Relaxed structures: BaAlSi

Biaxial strain was applied to BaAlSi in the (0001) plane. Positive strain is tensile. Indices refer to the conventional cell of the ordered crystal (P-6m2). The atoms and the rest of the lattice relaxed, so that the only stress is the imposed one.

BaAlSi (P-6m2), relaxed in AM05 (VASP):
{"group": "P-6m2", "cell": {"a": 4.287, "c": 5.083}, "sites": [["Al", "1f", "2/3", "1/3", 0.5], ["Ba", "1a", 0, 0, 0], ["Si", "1d", "1/3", "2/3", 0.5]]}

BaAlSi (P-6m2), relaxed in r2SCAN+D3(BJ) (GPAW):
{"group": "P-6m2", "cell": {"a": 4.294, "c": 5.182}, "sites": [["Al", "1f", "2/3", "1/3", 0.5], ["Ba", "1a", 0, 0, 0], ["Si", "1d", "1/3", "2/3", 0.5]]}

BaAlSi (P-6m2), -0.5% biaxial strain in the (0001) plane, relaxed in r2SCAN (VASP):
{"group": "P-6m2", "cell": {"a": 4.28, "c": 5.225}, "sites": [["Al", "1f", "2/3", "1/3", 0.5], ["Ba", "1a", 0, 0, 0], ["Si", "1d", "1/3", "2/3", 0.5]]}

BaAlSi (P-6m2), -0.5% biaxial strain in the (0001) plane, relaxed in PBEsol (Quantum ESPRESSO):
{"group": "P-6m2", "cell": {"a": 4.264, "c": 5.091}, "sites": [["Al", "1f", "2/3", "1/3", 0.5], ["Ba", "1a", 0, 0, 0], ["Si", "1d", "1/3", "2/3", 0.5]]}

BaAlSi (P-6m2), -0.5% biaxial strain in the (0001) plane, relaxed in AM05 (VASP):
{"group": "P-6m2", "cell": {"a": 4.266, "c": 5.098}, "sites": [["Al", "1f", "2/3", "1/3", 0.5], ["Ba", "1a", 0, 0, 0], ["Si", "1d", "1/3", "2/3", 0.5]]}

BaAlSi (P-6m2), -0.5% biaxial strain in the (0001) plane, relaxed in r2SCAN+D3(BJ) (GPAW):
{"group": "P-6m2", "cell": {"a": 4.273, "c": 5.195}, "sites": [["Al", "1f", "2/3", "1/3", 0.5], ["Ba", "1a", 0, 0, 0], ["Si", "1d", "1/3", "2/3", 0.5]]}

BaAlSi (P-6m2), -1% biaxial strain in the (0001) plane, relaxed in r2SCAN (VASP):
{"group": "P-6m2", "cell": {"a": 4.259, "c": 5.238}, "sites": [["Al", "1f", "2/3", "1/3", 0.5], ["Ba", "1a", 0, 0, 0], ["Si", "1d", "1/3", "2/3", 0.5]]}

BaAlSi (P-6m2), -1% biaxial strain in the (0001) plane, relaxed in PBEsol (Quantum ESPRESSO):
{"group": "P-6m2", "cell": {"a": 4.243, "c": 5.106}, "sites": [["Al", "1f", "2/3", "1/3", 0.5], ["Ba", "1a", 0, 0, 0], ["Si", "1d", "1/3", "2/3", 0.5]]}

BaAlSi (P-6m2), -1% biaxial strain in the (0001) plane, relaxed in AM05 (VASP):
{"group": "P-6m2", "cell": {"a": 4.244, "c": 5.113}, "sites": [["Al", "1f", "2/3", "1/3", 0.5], ["Ba", "1a", 0, 0, 0], ["Si", "1d", "1/3", "2/3", 0.5]]}

BaAlSi (P-6m2), -1% biaxial strain in the (0001) plane, relaxed in r2SCAN+D3(BJ) (GPAW):
{"group": "P-6m2", "cell": {"a": 4.251, "c": 5.209}, "sites": [["Al", "1f", "2/3", "1/3", 0.5], ["Ba", "1a", 0, 0, 0], ["Si", "1d", "1/3", "2/3", 0.5]]}

BaAlSi (P-6m2), -1.5% biaxial strain in the (0001) plane, relaxed in r2SCAN (VASP):
{"group": "P-6m2", "cell": {"a": 4.237, "c": 5.251}, "sites": [["Al", "1f", "2/3", "1/3", 0.5], ["Ba", "1a", 0, 0, 0], ["Si", "1d", "1/3", "2/3", 0.5]]}

BaAlSi (P-6m2), -1.5% biaxial strain in the (0001) plane, relaxed in PBEsol (Quantum ESPRESSO):
{"group": "P-6m2", "cell": {"a": 4.221, "c": 5.121}, "sites": [["Al", "1f", "2/3", "1/3", 0.5], ["Ba", "1a", 0, 0, 0], ["Si", "1d", "1/3", "2/3", 0.5]]}

BaAlSi (P-6m2), -1.5% biaxial strain in the (0001) plane, relaxed in AM05 (VASP):
{"group": "P-6m2", "cell": {"a": 4.223, "c": 5.127}, "sites": [["Al", "1f", "2/3", "1/3", 0.5], ["Ba", "1a", 0, 0, 0], ["Si", "1d", "1/3", "2/3", 0.5]]}

BaAlSi (P-6m2), -1.5% biaxial strain in the (0001) plane, relaxed in r2SCAN+D3(BJ) (GPAW):
{"group": "P-6m2", "cell": {"a": 4.23, "c": 5.222}, "sites": [["Al", "1f", "2/3", "1/3", 0.5], ["Ba", "1a", 0, 0, 0], ["Si", "1d", "1/3", "2/3", 0.5]]}

BaAlSi (P-6m2), -1.5% biaxial strain in the (0001) plane, other dimensions held, relaxed in r2SCAN (VASP):
{"group": "P-6m2", "cell": {"a": 4.237, "c": 5.211}, "sites": [["Al", "1f", "2/3", "1/3", 0.5], ["Ba", "1a", 0, 0, 0], ["Si", "1d", "1/3", "2/3", 0.5]]}

BaAlSi (P-6m2), -1.5% biaxial strain in the (0001) plane, other dimensions held, relaxed in PBEsol (Quantum ESPRESSO):
{"group": "P-6m2", "cell": {"a": 4.221, "c": 5.075}, "sites": [["Al", "1f", "2/3", "1/3", 0.5], ["Ba", "1a", 0, 0, 0], ["Si", "1d", "1/3", "2/3", 0.5]]}

BaAlSi (P-6m2), -1.5% biaxial strain in the (0001) plane, other dimensions held, relaxed in AM05 (VASP):
{"group": "P-6m2", "cell": {"a": 4.223, "c": 5.083}, "sites": [["Al", "1f", "2/3", "1/3", 0.5], ["Ba", "1a", 0, 0, 0], ["Si", "1d", "1/3", "2/3", 0.5]]}

BaAlSi (P-6m2), -1.5% biaxial strain in the (0001) plane, other dimensions held, relaxed in r2SCAN+D3(BJ) (GPAW):
{"group": "P-6m2", "cell": {"a": 4.23, "c": 5.182}, "sites": [["Al", "1f", "2/3", "1/3", 0.5], ["Ba", "1a", 0, 0, 0], ["Si", "1d", "1/3", "2/3", 0.5]]}
